Crystal record: Fe4HgPb (P-6m2)

This crystal was derived from Ru4HgPb (P-6m2; itself made from Ni2Ga by substitution) by replacing Ru by Fe.

The geometry is from PBEsol (VASP, 500 eV cutoff) under symmetry constraints. Values from the machine-learned potential MACE-MPA-0 follow a separate relaxation.

Computing times, on virtual CPUs of a shared server
Method | k-points | One run
PBEsol (VASP) | 9×9×7 | 2 min on 2 CPUs
MACE-MPA-0 | n/a | under 1 s on 1 CPU
One run is the wall time to compute the 6-atom cell from scratch, at fixed geometry with those k-points, plus any analysis of its bands, orbitals and charges, which differs between methods.

A machine-learned potential finds that this structure, once disturbed, distorts and gains at least 63 meV per atom. The density of states is a broadened average over interpolated bands, and can be 20% or more from the value at the Fermi level itself. In a related crystal, the spin moment per atom still moved on a denser k-mesh. The spins were started parallel, and another order may lie lower.

{"space_group": "P-6m2 (No. 187)", "abc_angstrom": [4.407, 4.407, 5.273], "angles": [90, 90, 120], "sites": [["Fe", "2i", 0.6667, 0.3333, 0.2548], ["Fe", "1c", 0.3333, 0.6667, 0], ["Fe", "1b", 0, 0, 0.5], ["Hg", "1d", 0.3333, 0.6667, 0.5], ["Pb", "1a", 0, 0, 0]]}

At 0 K, MACE-MPA-0 finds it unstable, with imaginary vibration at the zone centre (down to 60i cm⁻¹). In PBEsol it is unstable against its elements.

Property | PBEsol | MACE-MPA-0
Formation energy (eV/atom) | 0.494 | 0.529
Spin moment per atom (μB) | 1.64 | n/a
Volume per atom (Å³) | 14.78 | 15.58
Density of states at E_F (states/eV per atom) | 0.99 | n/a

It has no band gap in PBEsol, and the states at the Fermi level are mainly Fe d.